In3Al2SbSe6 (C2/m)

This crystal was modelled from InSbTe2 (R-3m) by replacing 66.7% of the Sb by Al in an ordered pattern, then replacing Te by Se.

r2SCAN: meta-GGA DFT (our DFT code), gave the structure
HSE06: hybrid DFT (our DFT code), relaxed for itself
PBEsol: plane-wave DFT (our DFT code), relaxed for itself

Computing times, on virtual CPUs of a shared Intel Xeon server
Method | k-points | One run
r2SCAN (our DFT code) | 5×5×5 | 5.4 min on 2 CPUs
PBEsol (our DFT code) | 5×5×5 | 2.3 min on 2 CPUs
r2SCAN+SOC (our DFT code) | 5×5×5 | 4.8 min on 4 CPUs
SCAN+rVV10 (VASP) | 5×5×5 | not given
HSE12s (our DFT code) | 5×5×5 | 3.9 min on 8 CPUs
HSE06 (our DFT code) | 5×5×5 | 3.3 min on 12 CPUs
One run is the wall time to compute the 12-atom cell from scratch, at fixed geometry with those k-points, plus any analysis of its bands, orbitals and charges, which differs between methods.

Spin-orbit coupling is left out of the properties listed below, though the crystal holds Sb.

The crystal is monoclinic (C2/m). Its primitive cell in extended XYZ format, in Å:
12
Lattice="5.8658 -3.3866 0.0207 5.8412 3.344 0.0104 -1.9373 1.1185 7.6474" pbc="T T T"
In 5.768 3.217 0.01
In 3.976 0.113 0.01
In 7.805 -0.028 0.021
Al 1.965 -1.133 3.834
Al 5.866 -1.149 3.844
Sb 3.903 2.224 3.834
Se 0.182 0.107 5.312
Se 3.9 -0.225 5.322
Se 7.639 0.067 5.268
Se 6.033 0.994 2.42
Se 3.93 -2.057 2.356
Se 1.783 0.997 2.346

Property | Method and value
Band gap (eV) | r2SCAN gives 0.11, HSE06 gives 0.26, PBEsol gives 0.00
Formation energy (eV/atom) | r2SCAN gives −0.549, HSE06 gives −0.532, PBEsol gives −0.479
Volume per atom (Å³) | r2SCAN gives 25.13, HSE06 gives 25.06, PBEsol gives 24.20
Bulk modulus (GPa) | PBEsol gives 49
Shear modulus (GPa) | PBEsol gives 20
Debye temperature from elasticity (K) | PBEsol gives 219

At 0 K, r2SCAN finds it unstable, with imaginary vibration at the zone centre (down to 26i cm⁻¹), though PBEsol finds no imaginary vibration at the zone centre.